Relaxed structures: NaIn

In NaIn, every In atom was replaced by Pd or Au. Each began in the structure of NaIn, and the atoms and the lattice relaxed within its symmetry.

NaIn (Fd-3m), relaxed in PBEsol (our DFT code):
{"group": "Fd-3m", "origin": 2, "cell": {"a": 7.312}, "sites": [["In", "8a", 0.125, 0.125, 0.125], ["Na", "8b", 0.125, 0.125, 0.625]]}

NaIn (Fd-3m), relaxed in AM05+SOC (VASP):
{"group": "Fd-3m", "origin": 2, "cell": {"a": 7.343}, "sites": [["In", "8a", 0.125, 0.125, 0.125], ["Na", "8b", 0.125, 0.125, 0.625]]}

NaIn (Fd-3m), relaxed in r2SCAN (our DFT code):
{"group": "Fd-3m", "origin": 2, "cell": {"a": 7.331}, "sites": [["In", "8a", 0.125, 0.125, 0.125], ["Na", "8b", 0.125, 0.125, 0.625]]}

NaIn (Fd-3m), relaxed in LDA (SIESTA):
{"group": "Fd-3m", "origin": 2, "cell": {"a": 7.179}, "sites": [["In", "8a", 0.125, 0.125, 0.125], ["Na", "8b", 0.125, 0.125, 0.625]]}

NaPd (Fd-3m), relaxed in PBEsol (our DFT code):
{"group": "Fd-3m", "origin": 2, "cell": {"a": 6.539}, "sites": [["Na", "8b", 0.125, 0.125, 0.625], ["Pd", "8a", 0.125, 0.125, 0.125]]}

NaPd (Fd-3m), relaxed in AM05+SOC (VASP):
{"group": "Fd-3m", "origin": 2, "cell": {"a": 6.563}, "sites": [["Na", "8b", 0.125, 0.125, 0.625], ["Pd", "8a", 0.125, 0.125, 0.125]]}

NaPd (Fd-3m), relaxed in r2SCAN (our DFT code):
{"group": "Fd-3m", "origin": 2, "cell": {"a": 6.571}, "sites": [["Na", "8b", 0.125, 0.125, 0.625], ["Pd", "8a", 0.125, 0.125, 0.125]]}

NaPd (Fd-3m), relaxed in LDA (SIESTA):
{"group": "Fd-3m", "origin": 2, "cell": {"a": 6.424}, "sites": [["Na", "8b", 0.125, 0.125, 0.625], ["Pd", "8a", 0.125, 0.125, 0.125]]}

NaAu (Fd-3m), relaxed in PBEsol (our DFT code):
{"group": "Fd-3m", "origin": 2, "cell": {"a": 6.764}, "sites": [["Au", "8a", 0.125, 0.125, 0.125], ["Na", "8b", 0.125, 0.125, 0.625]]}

NaAu (Fd-3m), relaxed in AM05+SOC (VASP):
{"group": "Fd-3m", "origin": 2, "cell": {"a": 6.766}, "sites": [["Au", "8a", 0.125, 0.125, 0.125], ["Na", "8b", 0.125, 0.125, 0.625]]}

NaAu (Fd-3m), relaxed in r2SCAN (our DFT code):
{"group": "Fd-3m", "origin": 2, "cell": {"a": 6.808}, "sites": [["Au", "8a", 0.125, 0.125, 0.125], ["Na", "8b", 0.125, 0.125, 0.625]]}

NaAu (Fd-3m), relaxed in LDA (SIESTA):
{"group": "Fd-3m", "origin": 2, "cell": {"a": 6.67}, "sites": [["Au", "8a", 0.125, 0.125, 0.125], ["Na", "8b", 0.125, 0.125, 0.625]]}

NaAu (Fd-3m), held on the lattice of NaIn, relaxed in PBEsol (our DFT code):
{"group": "Fd-3m", "origin": 2, "cell": {"a": 7.312}, "sites": [["Au", "8a", 0.125, 0.125, 0.125], ["Na", "8b", 0.125, 0.125, 0.625]]}

NaAu (Fd-3m), held on the lattice of NaIn, relaxed in AM05+SOC (VASP):
{"group": "Fd-3m", "origin": 2, "cell": {"a": 7.343}, "sites": [["Au", "8a", 0.125, 0.125, 0.125], ["Na", "8b", 0.125, 0.125, 0.625]]}

NaAu (Fd-3m), held on the lattice of NaIn, relaxed in r2SCAN (our DFT code):
{"group": "Fd-3m", "origin": 2, "cell": {"a": 7.332}, "sites": [["Au", "8a", 0.125, 0.125, 0.125], ["Na", "8b", 0.125, 0.125, 0.625]]}

NaAu (Fd-3m), held on the lattice of NaIn, relaxed in LDA (SIESTA):
{"group": "Fd-3m", "origin": 2, "cell": {"a": 7.179}, "sites": [["Au", "8a", 0.125, 0.125, 0.125], ["Na", "8b", 0.125, 0.125, 0.625]]}
